Hexagonal WV4N5 from first principles

WV4N5 was derived from WMo4N5 (P-6m2; itself made from MoN by substitution) by replacing Mo by V.

We optimised the atoms and lattice with plane-wave PBEsol, keeping the symmetry. For comparison we relaxed it with the machine-learned potential PET-OMat-S.

Computing times, on virtual CPUs of a shared AMD EPYC server
Method | k-points | One run
PBEsol | 12×12×2 | 22 s on 1 CPU
r2SCAN | 12×12×2 | 28 s on 1 CPU
HSE06 | 11×11×2 | 57 s on 2 CPUs
PET-OMat-S | n/a | under 1 s on 1 CPU
PBEsol+DMFT (w2dynamics) | 22×22×4 | not given
One run is the wall time to compute the 10-atom cell from scratch, at fixed geometry with those k-points, plus any analysis of its bands, orbitals and charges, which differs between methods. DMFT's k-points and times are for primitive cells, which can have fewer atoms, and one run covers its bands and all the iterations of its loop.

The resistivity is only the part that phonons cause in a perfect, ordered crystal, by the Boltzmann equation with harmonic phonons and no thermal expansion. In tests, half of 74 compounds measured 1.1 to 2 times r2SCAN's value, or 1.2 to 2.1 times PBEsol's, in part from their defects. A quarter measured more, carbides often several times as much, and a few about a third less than was computed. Spin-orbit coupling is left out, and can matter with W: in tests with Ta, W, Re, Ir and Pt, leaving it out put the resistivity 4 to 36% low. The mean over directions is the inverse of the mean conductivity, and is near a polycrystal's value.

Property | Method and value
Formation energy (eV/atom) | PBEsol gives −1.188, PET-OMat-S gives −1.054
Volume per atom (Å³) | PBEsol gives 8.73, PET-OMat-S gives 9.00
Resistivity from phonons at 300 K (mean over directions), in μΩ cm | PBEsol gives 15.4
Bulk modulus (GPa) | PBEsol gives 365, PET-OMat-S gives 348

It has no band gap in PBEsol, and the states at the Fermi level are mainly V d. It has none in HSE06 either. Dynamical mean-field theory (PBEsol+DMFT in w2dynamics; U = 5.8 eV and J = 0.64 eV on V d; a static U of 6 eV on N p) describes the paramagnet at 600 K. Such results depend on U and J, and some true Mott insulators stay metals. The paramagnet is a Fermi liquid. It has a mass enhancement of 1.2 and no large unscreened d moment.

At 0 K, PBEsol finds no imaginary vibration in a supercell of 500 atoms.

Hexagonal, P-6m2 (No. 187), with a = 2.754 Å, c = 13.287 Å
N 1e (2/3, 1/3, 0), 2i (2/3, 1/3, 0.1971), 2i (2/3, 1/3, 0.3948)
V 2g (0, 0, 0.0980), 2g (0, 0, 0.2938)
W 1b (0, 0, 1/2)